Crystal record: Li3Cu3NAs (Pmmm)

This crystal was built from Ag3Cu3NAs (Pmmm; itself made from Cu3N by substitution) by replacing Ag by Li.

PBE: plane-wave DFT (VASP), gave the structure
PET-OMAD-S: machine-learned potential, relaxed for itself

Computing times, on virtual CPUs of a shared server
Method | k-points | One run
PBE (VASP) | 8×8×5 | 3.2 min on 2 CPUs
PET-OMAD-S | n/a | under 1 s on 1 CPU
One run is the wall time to compute the 8-atom cell from scratch, at fixed geometry with those k-points, plus any analysis of its bands, orbitals and charges, which differs between methods.

A machine-learned potential finds that this structure, once disturbed, distorts and gains at least 295 meV per atom.

The crystal is orthorhombic (Pmmm). Its primitive cell in POSCAR format:
Li3Cu3NAs
1.0
4.6176 0 0
0 4.3236 0
0 0 8.181
N Cu As Li
1 3 1 3
Direct
0 0 0
0 0.5 0
0 0 0.2222
0 0 0.7778
0 0 0.5
0.5 0 0
0 0.5 0.5
0.5 0 0.5

At 0 K, PET-OMAD-S finds it unstable, with imaginary vibration at the zone centre (down to 242i cm⁻¹). In PBE it is unstable against its elements.

Property | Method and value
Band gap (eV) | PBE gives 0.24
Formation energy (eV/atom) | PBE gives 0.040, PET-OMAD-S gives 0.102
Volume per atom (Å³) | PBE gives 20.42, PET-OMAD-S gives 19.56
Bulk modulus (GPa) | PET-OMAD-S gives 44